Relaxed structures from a DFT study of interstitial Ru in C (Fd-3m)

They can include metastable forms and reference structures, such as a clean host or a free molecule. Learned potentials proposed many of the starting structures, and made any amorphous part.

A periodic cell (C128Ru, charge -2, net moment 2 μB), relaxed in r2SCAN with forces of up to 0.22 eV/Å left:
129
Lattice="7.1195 -7.1195 0 7.1195 0 7.1195 0 -7.1195 7.1195" pbc="T T T"
C 6.665 -5.767 1.336
C 4.879 -3.995 1.337
C 3.096 -2.224 1.336
C 1.317 -0.444 1.331
C 7.541 -8.458 2.211
C 5.765 -6.634 2.242
C 3.987 -4.88 2.231
C 2.205 -3.112 2.226
C 6.659 -7.564 3.105
C 4.886 -5.789 3.107
C 8.448 -5.786 3.102
C 3.101 -3.995 3.124
C 6.668 -4.016 3.1
C 1.32 -2.22 3.113
C 4.881 -2.229 3.122
C 3.103 -0.446 3.116
C 5.778 -4.95 3.949
C 7.553 -10.236 4.005
C 5.768 -8.46 3.994
C 9.338 -8.458 4.008
C 3.983 -6.668 4.014
C 7.558 -6.691 3.99
C 2.206 -4.894 4.006
C 4.013 -3.12 4.018
C 4.919 -4.109 4.81
C 6.662 -9.342 4.888
C 4.879 -7.572 4.888
C 8.444 -7.563 4.892
C 3.099 -5.813 4.88
C 6.678 -5.818 4.874
C 10.218 -5.769 4.885
C 1.312 -3.99 4.88
C 8.454 -4.018 4.882
C 6.67 -2.268 4.882
C 3.122 -2.21 4.922
C 4.859 -0.39 4.876
C 5.945 -3.365 5.607
C 3.982 -4.954 5.742
C 7.549 -12.006 5.783
C 9.326 -10.25 5.767
C 5.769 -10.229 5.78
C 3.986 -8.459 5.78
C 7.551 -8.458 5.782
C 11.043 -8.27 5.771
C 2.195 -6.687 5.785
C 5.773 -6.696 5.776
C 9.309 -6.636 5.784
C 7.607 -4.955 5.77
C 3.012 -4.153 6.546
C 5.107 -2.909 6.513
C 6.752 -4.117 6.63
C 6.664 -11.112 6.674
C 4.879 -9.343 6.672
C 8.447 -9.333 6.68
C 3.096 -7.573 6.672
C 6.662 -7.572 6.672
C 10.158 -7.466 6.665
C 1.303 -5.801 6.679
C 4.89 -5.812 6.667
C 8.448 -5.792 6.666
C 11.994 -5.755 6.677
C 10.215 -3.995 6.672
C 8.43 -2.229 6.67
C 6.673 -0.389 6.69
C 11.891 -8.798 6.756
C 9.317 -12.048 7.536
C 7.535 -3.123 7.535
C 7.554 -13.776 7.558
C 5.77 -11.997 7.565
C 3.985 -10.23 7.564
C 7.556 -10.226 7.564
C 2.201 -8.458 7.562
C 5.768 -8.459 7.564
C 9.264 -8.364 7.581
C 12.889 -8.261 7.62
C 3.99 -6.689 7.561
C 7.538 -6.673 7.568
C 11.088 -6.616 7.578
C 5.829 -4.977 7.575
C 9.32 -4.881 7.563
Ru 10.992 -10.19 7.779
C 8.452 -11.115 8.445
C 8.39 -7.518 8.447
C 3.108 -5.8 8.448
C 6.63 -2.213 8.427
C 6.658 -9.343 8.457
C 4.879 -7.575 8.457
C 12.002 -7.464 8.512
C 6.685 -5.826 8.451
C 10.207 -5.75 8.464
C 8.43 -3.997 8.451
C 5.054 -4.222 8.575
C 9.938 -9.025 8.7
C 9.334 -13.803 9.336
C 7.558 -12.006 9.33
C 5.771 -10.233 9.345
C 3.988 -8.459 9.348
C 7.55 -4.899 9.345
C 11.142 -12.063 9.356
C 12.922 -10.265 9.353
C 9.293 -10.197 9.37
C 7.528 -8.449 9.357
C 11.087 -8.364 9.397
C 5.769 -6.693 9.358
C 9.314 -6.65 9.352
C 10.23 -11.119 10.217
C 11.993 -9.342 10.219
C 8.436 -5.776 10.239
C 6.682 -3.997 10.249
C 8.4 -9.354 10.27
C 6.647 -7.575 10.251
C 10.217 -7.521 10.277
C 4.875 -5.813 10.259
C 11.117 -13.781 11.118
C 9.341 -12.008 11.11
C 12.888 -12.011 11.124
C 7.546 -10.235 11.122
C 11.106 -10.229 11.111
C 5.75 -8.465 11.148
C 9.31 -8.451 11.139
C 7.539 -6.673 11.133
C 11.998 -11.114 12.007
C 10.214 -9.344 12.011
C 8.422 -7.573 12.025
C 6.657 -5.767 12.016
C 12.886 -13.759 12.9
C 11.105 -11.997 12.898
C 9.325 -10.234 12.897
C 7.521 -8.466 12.92

A periodic cell (C128Ru, charge -1, net moment 1 μB), relaxed in r2SCAN with forces of up to 0.27 eV/Å left:
129
Lattice="7.1195 -7.1195 0 7.1195 0 7.1195 0 -7.1195 7.1195" pbc="T T T"
C 6.661 -5.728 1.233
C 4.881 -4.015 1.316
C 3.1 -2.24 1.323
C 1.371 -0.462 1.259
C 5.673 -6.496 2.001
C 7.687 -8.55 2.07
C 3.974 -4.884 2.217
C 2.225 -3.139 2.224
Ru 6.419 -7.716 3.117
C 4.874 -5.759 3.072
C 3.104 -4.013 3.1
C 6.692 -4.025 3.09
C 1.342 -2.245 3.088
C 4.881 -2.241 3.104
C 3.092 -0.434 3.094
C 7.711 -6.494 3.277
C 7.546 -10.246 4.005
C 9.305 -8.449 4.003
C 4.006 -6.698 3.995
C 2.219 -4.907 3.994
C 5.796 -4.933 3.998
C 3.994 -3.129 3.994
C 5.543 -8.743 4.319
C 7.43 -6.828 4.498
C 3.115 -5.797 4.878
C 10.194 -5.818 4.868
C 1.329 -4.016 4.88
C 4.897 -4.023 4.877
C 8.425 -4.047 4.868
C 3.101 -2.23 4.877
C 6.666 -2.243 4.876
C 4.88 -0.458 4.876
C 6.646 -9.431 4.978
C 4.826 -7.606 4.978
C 8.444 -7.652 5.055
C 6.594 -5.808 5.058
C 7.553 -12.024 5.764
C 5.773 -10.304 5.822
C 9.335 -10.243 5.774
C 3.943 -8.474 5.82
C 11.109 -8.464 5.769
C 2.22 -6.689 5.764
C 9.334 -6.711 5.818
C 4.003 -4.909 5.772
C 7.534 -4.908 5.82
C 5.778 -3.131 5.77
C 7.555 -8.537 5.872
C 5.709 -6.692 5.872
C 1.335 -5.79 6.637
C 11.991 -5.794 6.641
C 3.119 -4.008 6.645
C 8.444 -2.25 6.648
C 6.67 -0.453 6.644
C 6.656 -11.147 6.667
C 4.872 -9.375 6.688
C 8.444 -9.378 6.7
C 3.093 -7.586 6.671
C 6.646 -7.602 6.724
C 10.225 -7.574 6.672
C 4.866 -5.802 6.702
C 8.441 -5.804 6.693
C 6.667 -4.017 6.675
C 10.213 -4.029 6.663
C 4.892 -2.233 6.651
C 7.562 -13.795 7.518
C 5.775 -11.999 7.506
C 9.353 -12.008 7.518
C 7.558 -10.24 7.544
C 11.126 -10.238 7.55
C 2.225 -8.468 7.521
C 12.9 -8.458 7.529
C 4 -6.684 7.545
C 11.088 -6.687 7.525
C 7.55 -3.146 7.536
C 3.983 -10.252 7.561
C 5.759 -8.483 7.588
C 9.342 -8.472 7.569
C 7.547 -6.696 7.582
C 5.77 -4.904 7.569
C 9.326 -4.912 7.566
C 8.46 -11.076 8.382
C 10.246 -9.344 8.448
C 11.989 -7.535 8.38
C 3.162 -5.787 8.385
C 10.219 -5.795 8.444
C 4.898 -4.007 8.449
C 8.444 -4.021 8.449
C 6.692 -2.252 8.404
C 6.664 -9.366 8.454
C 4.876 -7.58 8.455
C 8.449 -7.582 8.459
C 6.661 -5.798 8.459
C 9.421 -13.766 9.222
C 7.595 -11.928 9.214
C 11.127 -12.02 9.32
C 5.772 -10.255 9.338
C 9.346 -10.23 9.318
C 12.904 -10.243 9.345
C 3.982 -8.467 9.34
C 7.554 -8.473 9.341
C 11.131 -8.453 9.345
C 5.768 -6.691 9.341
C 9.337 -6.688 9.341
C 7.553 -4.908 9.343
C 8.609 -12.747 9.963
C 10.224 -11.14 10.217
C 8.451 -9.359 10.221
C 6.664 -7.58 10.226
C 10.234 -7.577 10.229
C 4.883 -5.796 10.223
C 8.447 -5.798 10.229
C 6.666 -4.016 10.232
C 11.965 -9.413 10.272
C 11.103 -13.807 11.107
C 9.338 -12.021 11.067
C 12.887 -12.031 11.115
C 7.555 -10.255 11.107
C 11.076 -10.287 11.111
C 5.77 -8.471 11.111
C 9.335 -8.474 11.114
C 7.554 -6.69 11.113
C 11.988 -11.161 12.012
C 10.205 -9.376 12.011
C 8.449 -7.58 11.997
C 6.664 -5.798 11.996
C 12.888 -13.806 12.88
C 11.089 -12.044 12.88
C 9.316 -10.27 12.883
C 7.555 -8.471 12.881

A periodic cell (C128Ru, charge -1, net moment 3 μB), relaxed in r2SCAN with forces of up to 0.28 eV/Å left:
129
Lattice="7.1195 -7.1195 0 7.1195 0 7.1195 0 -7.1195 7.1195" pbc="T T T"
C 6.656 -5.738 1.252
C 4.88 -4.02 1.321
C 3.102 -2.243 1.322
C 1.381 -0.462 1.256
C 5.634 -6.513 2.016
C 0.602 -1.475 2.033
C 3.975 -4.892 2.221
C 2.228 -3.145 2.223
Ru 6.492 -7.733 3.071
C 4.87 -5.772 3.085
C 3.104 -4.017 3.1
C 6.689 -4.03 3.095
C 1.35 -2.25 3.09
C 4.88 -2.242 3.105
C 3.093 -0.435 3.096
C 7.741 -6.484 3.32
C 7.542 -10.242 4.001
C 9.307 -8.447 4.008
C 3.997 -6.697 3.999
C 2.214 -4.907 3.994
C 5.793 -4.936 4.005
C 3.992 -3.131 3.994
C 5.55 -8.692 4.296
C 7.449 -6.804 4.532
C 3.109 -5.799 4.88
C 10.199 -5.814 4.869
C 1.324 -4.014 4.88
C 4.894 -4.025 4.878
C 8.428 -4.044 4.867
C 3.1 -2.23 4.878
C 6.664 -2.244 4.876
C 4.879 -0.459 4.876
C 6.642 -9.415 4.976
C 4.828 -7.599 4.975
C 8.45 -7.649 5.07
C 6.597 -5.799 5.071
C 7.55 -12.025 5.765
C 5.766 -10.294 5.817
C 9.331 -10.243 5.773
C 3.947 -8.475 5.816
C 11.108 -8.465 5.769
C 2.215 -6.69 5.765
C 9.343 -6.708 5.824
C 3.998 -4.909 5.772
C 7.536 -4.902 5.821
C 5.775 -3.132 5.769
C 7.555 -8.531 5.876
C 5.711 -6.688 5.876
C 1.33 -5.792 6.643
C 11.99 -5.797 6.644
C 3.115 -4.009 6.645
C 8.445 -2.253 6.644
C 6.666 -0.456 6.646
C 6.655 -11.145 6.664
C 4.87 -9.373 6.689
C 8.441 -9.38 6.701
C 3.097 -7.585 6.665
C 6.646 -7.598 6.726
C 10.225 -7.575 6.671
C 4.863 -5.801 6.702
C 8.443 -5.802 6.694
C 6.666 -4.018 6.671
C 10.213 -4.029 6.663
C 4.889 -2.235 6.65
C 7.557 -13.8 7.526
C 5.772 -12.006 7.513
C 9.349 -12.01 7.519
C 7.555 -10.24 7.545
C 11.121 -10.241 7.547
C 2.232 -8.469 7.515
C 12.895 -8.463 7.531
C 4 -6.685 7.546
C 11.084 -6.692 7.523
C 7.549 -3.155 7.525
C 3.984 -10.256 7.561
C 5.758 -8.482 7.588
C 9.336 -8.472 7.566
C 7.547 -6.694 7.583
C 5.768 -4.905 7.567
C 9.327 -4.914 7.567
C 8.455 -11.08 8.383
C 10.233 -9.346 8.446
C 11.976 -7.547 8.391
C 3.162 -5.786 8.385
C 10.219 -5.799 8.444
C 4.896 -4.009 8.446
C 8.444 -4.023 8.445
C 6.693 -2.263 8.394
C 6.661 -9.367 8.456
C 4.875 -7.581 8.457
C 8.446 -7.582 8.458
C 6.661 -5.797 8.459
C 9.424 -13.766 9.224
C 7.593 -11.934 9.222
C 11.127 -12.018 9.319
C 5.771 -10.258 9.34
C 9.341 -10.232 9.317
C 12.902 -10.243 9.334
C 3.982 -8.469 9.34
C 7.551 -8.473 9.341
C 11.114 -8.459 9.331
C 5.768 -6.689 9.342
C 9.334 -6.689 9.341
C 7.551 -4.906 9.341
C 8.619 -12.741 9.97
C 10.233 -11.13 10.216
C 8.447 -9.36 10.222
C 11.981 -9.38 10.247
C 6.661 -7.581 10.226
C 10.229 -7.58 10.227
C 4.882 -5.795 10.222
C 8.444 -5.798 10.227
C 6.661 -4.013 10.228
C 11.103 -13.806 11.108
C 9.349 -12.012 11.066
C 12.887 -12.029 11.112
C 7.553 -10.257 11.107
C 11.086 -10.274 11.106
C 5.769 -8.472 11.112
C 9.331 -8.473 11.112
C 7.551 -6.689 11.112
C 11.989 -11.154 12.007
C 10.207 -9.373 12.006
C 8.444 -7.581 11.997
C 6.661 -5.798 11.997
C 12.886 -13.808 12.881
C 11.092 -12.04 12.881
C 9.32 -10.268 12.88
C 7.553 -8.473 12.882

A periodic cell (C280Ru, charge +2), relaxed in r2SCAN with forces of up to 0.12 eV/Å left:
281
Lattice="0 -7.1195 10.6792 -7.1195 -10.6792 0 10.6792 0 -7.1195" pbc="T T T"
C 4.003 -10.23 -6.676
C 9.336 -1.33 -6.659
C 3.105 -9.353 -5.795
C 4.894 -7.565 -5.785
C 6.675 -5.79 -5.779
C 8.458 -4.013 -5.774
C 8.468 -0.533 -5.603
C 3.997 -8.458 -4.897
C 5.783 -6.68 -4.892
C 7.564 -4.905 -4.885
C 9.343 -3.122 -4.881
C 2.239 -10.241 -4.838
C 5.77 -3.168 -4.837
C 7.559 -1.408 -4.778
C 3.13 -11.125 -3.976
C 1.333 -9.342 -3.97
C 4.892 -9.347 -4.006
C 3.108 -7.571 -4.006
C 6.674 -7.568 -4.006
C 4.89 -5.795 -4.001
C 6.672 -4.034 -3.973
C 4.877 -2.24 -3.97
C 8.456 -2.267 -3.945
C 6.651 -0.463 -3.936
C 2.23 -12.019 -3.09
C 0.439 -10.235 -3.083
C 4.013 -10.234 -3.102
C 2.225 -8.453 -3.101
C 5.784 -8.457 -3.12
C 0.441 -6.67 -3.103
C 3.999 -6.681 -3.118
C 7.566 -6.679 -3.118
C 2.22 -4.902 -3.118
C 5.778 -4.911 -3.103
C 3.99 -3.125 -3.101
C 7.563 -3.14 -3.081
C 5.766 -1.345 -3.076
C 3.123 -12.901 -2.217
C -2.242 -11.126 -2.199
C 1.336 -11.121 -2.21
C 4.902 -11.123 -2.222
C -0.452 -9.342 -2.205
C 3.117 -9.344 -2.219
C 1.328 -7.563 -2.22
C 4.892 -7.568 -2.231
C -0.444 -5.786 -2.219
C 3.107 -5.788 -2.232
C 6.675 -5.792 -2.226
C 1.335 -4.011 -2.226
C 4.886 -4.008 -2.224
C 8.46 -4.014 -2.215
C 3.104 -2.228 -2.215
C 6.668 -2.228 -2.209
C 7.572 -8.459 -1.353
C 2.232 -13.788 -1.338
C 0.444 -12.005 -1.332
C 4.013 -12.01 -1.33
C -1.343 -10.232 -1.32
C 2.229 -10.23 -1.327
C 5.792 -10.237 -1.341
C -3.12 -8.451 -1.324
C 0.442 -8.452 -1.325
C 4.004 -8.453 -1.339
C -1.335 -6.674 -1.327
C 2.213 -6.674 -1.342
C 5.782 -6.675 -1.348
C 0.45 -4.903 -1.333
C 3.992 -4.892 -1.347
C 7.567 -4.896 -1.343
C 2.217 -3.117 -1.332
C 5.776 -3.107 -1.34
C 3.992 -1.335 -1.322
C 3.129 -14.672 -0.462
C 1.341 -12.883 -0.459
C 4.899 -9.343 -0.452
C 3.097 -7.562 -0.465
C 6.681 -7.563 -0.468
C 4.881 -5.774 -0.474
C 8.467 -5.779 -0.467
C 6.674 -3.98 -0.474
C 4.902 -12.899 -0.446
C -4.013 -11.122 -0.437
C -0.448 -11.12 -0.439
C 3.122 -11.116 -0.442
C -2.23 -9.342 -0.436
C 1.335 -9.343 -0.44
C -4.004 -7.561 -0.439
C -0.447 -7.564 -0.438
C -2.222 -5.786 -0.439
C 1.332 -5.787 -0.446
C -0.428 -4.021 -0.442
C 3.107 -4.003 -0.447
C 1.331 -2.224 -0.442
C 4.887 -2.22 -0.442
C 0.448 -13.757 0.409
C 4.015 -13.786 0.439
C -1.34 -12.009 0.446
C 2.232 -12.002 0.441
C 5.795 -12.015 0.442
C -3.12 -10.232 0.45
C 0.445 -10.232 0.448
C 4.015 -10.227 0.447
C -4.895 -8.452 0.447
C 2.223 -8.45 0.444
C 5.797 -8.447 0.416
C 0.444 -6.675 0.447
C 3.963 -6.659 0.398
C 7.574 -6.671 0.406
C -1.331 -4.9 0.45
C 2.214 -4.889 0.441
C 9.365 -4.877 0.408
C 5.771 -4.85 0.387
C 0.443 -3.115 0.449
C 3.994 -3.105 0.441
C 2.218 -1.332 0.449
C -1.337 -8.454 0.45
C -3.113 -6.675 0.45
C 1.352 -14.619 1.267
C -4.012 -12.898 1.335
C -0.444 -12.894 1.327
C 3.127 -12.888 1.326
C -5.789 -11.122 1.337
C -2.228 -11.122 1.335
C 1.338 -11.119 1.333
C 4.904 -11.119 1.335
C 6.712 -9.392 1.274
C -4.007 -9.343 1.337
C -0.445 -9.344 1.336
C 3.118 -9.341 1.334
C -2.225 -7.565 1.338
C 1.334 -7.564 1.335
C 8.528 -7.573 1.251
C 4.849 -7.531 1.273
C -0.444 -5.786 1.339
C 3.096 -5.774 1.326
C 10.298 -5.768 1.268
C 6.669 -5.713 1.251
C 1.33 -4 1.337
C 4.884 -3.985 1.322
C -0.445 -2.224 1.344
C 7.78 -8.632 2.034
C 5.607 -6.46 2.031
C 9.447 -6.662 2.111
C 7.577 -4.792 2.109
C 4.03 -15.56 2.209
C -1.338 -13.788 2.217
C 2.239 -13.768 2.207
C -6.675 -12.01 2.232
C -3.118 -12.012 2.223
C 0.446 -12.01 2.22
C 4.014 -12.007 2.225
C -4.897 -10.233 2.224
C -1.335 -10.235 2.223
C 2.227 -10.232 2.225
C 5.807 -10.246 2.231
C -3.115 -8.456 2.225
C 0.446 -8.455 2.223
C 3.994 -8.437 2.229
C -1.333 -6.677 2.226
C 2.22 -6.67 2.222
C 0.445 -4.894 2.226
C 3.967 -4.855 2.216
C 2.214 -3.104 2.224
C 1.518 -16.279 2.873
Ru 6.547 -7.691 2.986
C -0.431 -14.677 3.103
C 3.148 -14.65 3.101
C -5.787 -12.899 3.116
C -2.226 -12.903 3.11
C 1.337 -12.9 3.107
C 4.905 -12.896 3.115
C -4.006 -11.124 3.112
C -0.444 -11.126 3.109
C 3.109 -11.131 3.115
C 6.682 -11.133 3.122
C 4.875 -9.367 3.143
C 8.502 -9.386 3.111
C -2.223 -9.346 3.111
C 1.336 -9.346 3.112
C -0.442 -7.566 3.112
C 3.108 -7.561 3.118
C -2.221 -5.789 3.116
C 1.335 -5.782 3.113
C 4.854 -5.737 3.106
C -0.441 -4.006 3.118
C 3.098 -3.986 3.112
C 7.772 -6.466 3.349
C -1.33 -15.581 4.015
C 2.262 -15.535 3.972
C -3.116 -13.793 4.001
C 0.446 -13.793 3.998
C 4.019 -13.781 4
C -4.893 -12.013 4.003
C -1.334 -12.018 3.997
C 2.221 -12.019 4.004
C 5.788 -12.018 4.011
C 3.979 -10.262 4.026
C 7.563 -10.252 4.015
C -3.112 -10.237 3.998
C 0.447 -10.239 3.997
C -1.33 -8.458 3.997
C 2.223 -8.458 4.004
C 0.449 -6.675 3.999
C 3.991 -6.677 4.009
C -1.331 -4.897 4.004
C 2.223 -4.89 4.002
C 0.447 -3.111 4.005
C 5.627 -8.614 4.268
C 7.431 -6.807 4.531
C -2.225 -14.683 4.898
C 1.323 -14.693 4.883
C -4.002 -12.906 4.89
C -0.446 -12.908 4.89
C 3.111 -12.91 4.893
C -2.221 -11.131 4.883
C 1.331 -11.131 4.892
C 4.888 -11.146 4.912
C 3.096 -9.353 4.909
C -4.002 -9.348 4.885
C -0.437 -9.35 4.881
C -2.218 -7.567 4.883
C 1.341 -7.566 4.886
C -0.437 -5.783 4.886
C 3.113 -5.781 4.896
C 1.339 -4 4.891
C 6.668 -9.406 4.986
C 4.834 -7.571 4.983
C -0.535 -16.448 5.074
C -3.12 -15.574 5.795
C 0.435 -15.557 5.84
C -4.891 -13.791 5.783
C -1.334 -13.794 5.787
C 2.219 -13.804 5.781
C -3.11 -12.025 5.772
C 0.444 -12.021 5.779
C 3.996 -12.029 5.792
C -1.325 -10.246 5.765
C 2.215 -10.246 5.788
C 0.459 -8.46 5.766
C 3.953 -8.469 5.84
C -1.323 -6.675 5.766
C 2.227 -6.675 5.781
C 0.455 -4.889 5.773
C 5.709 -6.677 5.899
C -2.208 -9.358 6.641
C -0.416 -7.566 6.638
C -2.27 -16.461 6.735
C -4.003 -14.679 6.675
C -0.452 -14.668 6.702
C -2.223 -12.908 6.672
C 1.329 -12.91 6.672
C -3.996 -11.142 6.653
C -0.442 -11.132 6.668
C 3.107 -11.132 6.678
C 1.333 -9.35 6.673
C 3.088 -7.565 6.704
C 1.352 -5.779 6.657
C -3.094 -10.276 7.516
C -1.287 -8.469 7.503
C 0.479 -6.672 7.528
C -3.144 -17.353 7.602
C -4.889 -15.569 7.562
C -1.347 -15.569 7.592
C -3.112 -13.793 7.566
C -1.328 -12.025 7.559
C 0.451 -10.245 7.558
C 2.211 -8.46 7.577
C -5.771 -14.672 8.447
C -2.211 -11.142 8.446
C -0.427 -9.354 8.442
C -4.018 -16.46 8.473
C -2.229 -14.679 8.469
C -3.998 -12.902 8.455
C 1.334 -7.563 8.456
C -4.886 -13.789 9.344
C -3.106 -12.019 9.345
C -1.296 -10.272 9.339
C 0.445 -8.457 9.343
C -4.902 -17.351 9.354
C -5.784 -16.458 10.235
C -0.441 -7.549 10.228
